Crystal record: In2Ga2As3Sb (Fmm2)

The starting structure is that of InGaAs2 (P-4m2), with 1/4 of the As replaced by Sb in one ordered arrangement.

How was it computed?
r2SCAN: meta-GGA DFT (VASP), gave the structure
HSE06: hybrid DFT (VASP), at the r2SCAN geometry
PBEsol: plane-wave DFT (VASP), relaxed for itself
SevenNet-0: machine-learned potential, relaxed for itself

Computing times, on virtual CPUs of a shared Intel Xeon server
Method | k-points | One run
r2SCAN (VASP) | 7×7×7 | not given
r2SCAN (GPAW) | 7×7×7 | 6 min on 8 CPUs
PBEsol (VASP) | 7×7×7 | not given
r2SCAN+D3(BJ) (GPAW) | 7×7×7 | 7.6 min on 6 CPUs
SCAN+rVV10 (VASP) | 7×7×7 | not given
HSE06 (VASP) | 6×6×6 | not given
HSE03 (VASP) | 3×3×3 | not given
SevenNet-0 | n/a | under 1 s on 1 CPU
One run is the wall time to compute the 8-atom cell from scratch, at fixed geometry with those k-points, plus any analysis of its bands, orbitals and charges, which differs between methods. HSE06 (VASP) takes its exact exchange from every second k-point along each axis. Semilocal runs correct the energies, forces and stresses of HSE03 (VASP) for a coarse k-mesh, and a single run's time leaves them out.

Spin-orbit coupling is left out of the properties listed below, though the crystal holds Sb. A review of the runs doubts the volume per atom from HSE03 (VASP), as the cell may not be fully relaxed.

Where are the atoms?
Orthorhombic, Fmm2 (No. 42), with a = 8.454 Å, b = 8.492 Å, c = 12.064 Å
Ga 8c (0, 0.239, 0.2537)
As 8b (1/4, 1/4, 0.3658), 4a (0, 0, 0.1357)
In 8d (0.262, 0, 0.4955)
Sb 4a (0, 0, 0.6343)

In has 3 As at 2.63 to 2.64 and 1 Sb at 2.77 Å; Ga has 3 As at 2.48 to 2.51 and 1 Sb at 2.65 Å.

What does the calculation predict?
Property | r2SCAN | HSE06 | PBEsol | SevenNet-0
Band gap (eV) | 0.08 | 0.41 | 0.00 | n/a
Formation energy (eV/atom) | −0.341 | n/a | −0.186 | −0.231
Volume per atom (Å³) | 27.07 | n/a | 26.84 | 28.19
Bulk modulus (GPa) | n/a | n/a | n/a | 45

The r2SCAN gap is so narrow that the bands may be crossed or inverted. The tight-binding model GFN1-xTB has no result, as it failed a test of convergence.

What is known of its stability?
At 0 K, SevenNet-0 finds no imaginary vibration in a supercell of 64 atoms.